Relaxed structures: Hf4ZrCN4

A uniaxial stress strained Hf4ZrCN4 along [1-100]. Positive strain is tensile. The atoms and the rest of the lattice relaxed, so that the only stress is the imposed one.

Hf4ZrCN4 (R3m), -1.2% uniaxial strain along [1-100], relaxed in PBE (VASP):
{"group": "Cm", "cell": {"a": 5.538, "b": 3.246, "c": 13.361, "beta": 98.12}, "sites": [["C", "2a", 0.299, 0, 0.8969], ["Hf", "2a", 0.1005, 0.5, 0.8002], ["Hf", "2a", 0.1987, 0, 0.5973], ["Hf", "2a", 0.3003, 0.5, 0.4008], ["Hf", "2a", 0.4009, 0, 0.2023], ["N", "2a", 0.1004, 0, 0.301], ["N", "2a", 0.203, 0.5, 0.1081], ["N", "2a", 0.3978, 0.5, 0.6946], ["N", "2a", 0.4998, 0, 0.4998], ["Zr", "2a", 0.4995, 0.5, 0.9991]]}

Hf4ZrCN4 (R3m), +1.2% uniaxial strain along [1-100], relaxed in PBE (VASP):
{"group": "Cm", "cell": {"a": 5.672, "b": 3.226, "c": 13.266, "beta": 98.04}, "sites": [["C", "2a", 0.2989, 0, 0.8969], ["Hf", "2a", 0.0996, 0.5, 0.8002], ["Hf", "2a", 0.1995, 0, 0.5971], ["Hf", "2a", 0.3002, 0.5, 0.4008], ["Hf", "2a", 0.4006, 0, 0.2024], ["N", "2a", 0.0001, 0.5, 0.4998], ["N", "2a", 0.1002, 0, 0.301], ["N", "2a", 0.2024, 0.5, 0.1084], ["N", "2a", 0.3986, 0.5, 0.6943], ["Zr", "2a", 0.4999, 0.5, 0.9992]]}

Hf4ZrCN4 (R3m), +2.4% uniaxial strain along [1-100], relaxed in PBE (VASP):
{"group": "Cm", "cell": {"a": 5.74, "b": 3.217, "c": 13.225, "beta": 98.04}, "sites": [["C", "2a", 0.2987, 0, 0.8969], ["Hf", "2a", 0.0991, 0.5, 0.8003], ["Hf", "2a", 0.1999, 0, 0.597], ["Hf", "2a", 0.3002, 0.5, 0.4008], ["Hf", "2a", 0.4006, 0, 0.2024], ["N", "2a", 0.0003, 0.5, 0.4998], ["N", "2a", 0.1001, 0, 0.301], ["N", "2a", 0.2021, 0.5, 0.1085], ["N", "2a", 0.3989, 0.5, 0.6942], ["Zr", "2a", 0.0001, 0, 0.9992]]}

Hf4ZrCN4 (R3m), +2.4% uniaxial strain along [1-100], other dimensions held, relaxed in PBE (VASP):
{"group": "Cm", "cell": {"a": 5.74, "b": 3.236, "c": 13.319, "beta": 98.26}, "sites": [["C", "2a", 0.2987, 0, 0.8968], ["Hf", "2a", 0.0989, 0.5, 0.8005], ["Hf", "2a", 0.1998, 0, 0.5969], ["Hf", "2a", 0.3002, 0.5, 0.4009], ["Hf", "2a", 0.4007, 0, 0.2024], ["N", "2a", 0.0003, 0.5, 0.4998], ["N", "2a", 0.1001, 0, 0.301], ["N", "2a", 0.2023, 0.5, 0.1087], ["N", "2a", 0.3988, 0.5, 0.694], ["Zr", "2a", 0.0003, 0, 0.999]]}
